Tetragonal Zr2Pd2Ag2InAl from first principles

The starting structure is a calculated one from the Open Quantum Materials Database.

How was it computed?
The geometry is from r2SCAN (500 eV cutoff) under symmetry constraints. Values from PBEsol follow a separate relaxation.

Computing times, on virtual CPUs of a shared Intel Xeon server
Method | k-points | One run
r2SCAN | 9×9×6 | 4.2 min on 1 CPU
PBEsol | 9×9×6 | 2.4 min on 1 CPU
r2SCAN+SOC | 9×9×6 | 2.7 min on 4 CPUs
HSE06 | 7×7×5 | 2.4 min on 6 CPUs
HSE12s+SOC | 7×7×5 | 6.3 min on 16 CPUs
One run is the wall time to compute the 8-atom cell from scratch, at fixed geometry with those k-points, plus any analysis of its bands, orbitals and charges, which differs between methods.

The resistivity is only the part that phonons cause in a perfect, ordered crystal, by the Boltzmann equation with harmonic phonons and no thermal expansion. In tests, half of 74 compounds measured 1.1 to 2 times r2SCAN's value, or 1.2 to 2.1 times PBEsol's, in part from their defects. A quarter measured more, carbides often several times as much, and a few about a third less than was computed. The mean over directions is the inverse of the mean conductivity, and is near a polycrystal's value.

Where are the atoms?
data_Zr2Pd2Ag2InAl
_symmetry_space_group_name_H-M 'P-4m2'
_symmetry_Int_Tables_number 115
_cell_length_a 4.616
_cell_length_b 4.616
_cell_length_c 6.7
_cell_angle_alpha 90
_cell_angle_beta 90
_cell_angle_gamma 90
loop_
_atom_site_label
_atom_site_fract_x
_atom_site_fract_y
_atom_site_fract_z
Al1 0 0 0.5
Zr1 0 0 0
Zr2 0.5 0.5 0.5
Pd1 0 0.5 0.2683
Ag1 0.5 0 0.2605
In1 0.5 0.5 0

What does the calculation predict?
Method | Formation energy (eV/atom) | Volume per atom (Å³) | Resistivity from phonons at 300 K (mean over directions), in μΩ cm | Bulk modulus (GPa)
r2SCAN | −0.503 | 17.84 | 39.4 | n/a
PBEsol | −0.508 | 17.46 | 41.6 | 142

It has no band gap in r2SCAN. It has none in HSE06 or HSE12s+SOC either.

What is known of its stability?
At 0 K, r2SCAN finds no imaginary vibration in a supercell of 144 atoms, though the machine-learned potential MACE-MPA-0 finds a vibration that is very soft or unstable.